Relaxed structures: Cs2TeI6

In Cs2TeI6, every I atom was replaced by Cl or Br. Each began in the structure of Cs2TeI6, and the atoms and the lattice relaxed within its symmetry.

Cs2TeI6 (Fm-3m), relaxed in HSE06 (VASP):
{"group": "Fm-3m", "cell": {"a": 11.98}, "sites": [["Cs", "8c", 0.25, 0.25, 0.25], ["I", "24e", 0, 0, 0.2448], ["Te", "4a", 0, 0, 0]]}

Cs2TeI6 (Fm-3m), relaxed in MS-PBEl (VASP):
{"group": "Fm-3m", "cell": {"a": 12.403}, "sites": [["Cs", "8c", 0.25, 0.25, 0.25], ["I", "24e", 0, 0, 0.239], ["Te", "4a", 0, 0, 0]]}

Cs2TeCl6 (Fm-3m), relaxed in MS-PBEl (VASP):
{"group": "Fm-3m", "cell": {"a": 11.089}, "sites": [["Cl", "24e", 0, 0, 0.2317], ["Cs", "8c", 0.25, 0.25, 0.25], ["Te", "4a", 0, 0, 0]]}

Cs2TeBr6 (Fm-3m), relaxed in HSE06 (VASP):
{"group": "Fm-3m", "cell": {"a": 11.217}, "sites": [["Br", "24e", 0, 0, 0.241], ["Cs", "8c", 0.25, 0.25, 0.25], ["Te", "4a", 0, 0, 0]]}

Cs2TeBr6 (Fm-3m), relaxed in MS-PBEl (VASP):
{"group": "Fm-3m", "cell": {"a": 11.601}, "sites": [["Br", "24e", 0, 0, 0.2358], ["Cs", "8c", 0.25, 0.25, 0.25], ["Te", "4a", 0, 0, 0]]}

Cs2TeBr6 (Fm-3m), held on the lattice of Cs2TeI6, relaxed in HSE06 (VASP):
{"group": "Fm-3m", "cell": {"a": 11.978}, "sites": [["Br", "24e", 0, 0, 0.2267], ["Cs", "8c", 0.25, 0.25, 0.25], ["Te", "4a", 0, 0, 0]]}

Cs2TeBr6 (Fm-3m), held on the lattice of Cs2TeI6, relaxed in r2SCAN (VASP):
{"group": "Fm-3m", "cell": {"a": 11.896}, "sites": [["Br", "24e", 0, 0, 0.23], ["Cs", "8c", 0.25, 0.25, 0.25], ["Te", "4a", 0, 0, 0]]}

Cs2TeBr6 (Fm-3m), held on the lattice of Cs2TeI6, relaxed in MS-PBEl (VASP):
{"group": "Fm-3m", "cell": {"a": 12.409}, "sites": [["Br", "24e", 0, 0, 0.2214], ["Cs", "8c", 0.25, 0.25, 0.25], ["Te", "4a", 0, 0, 0]]}
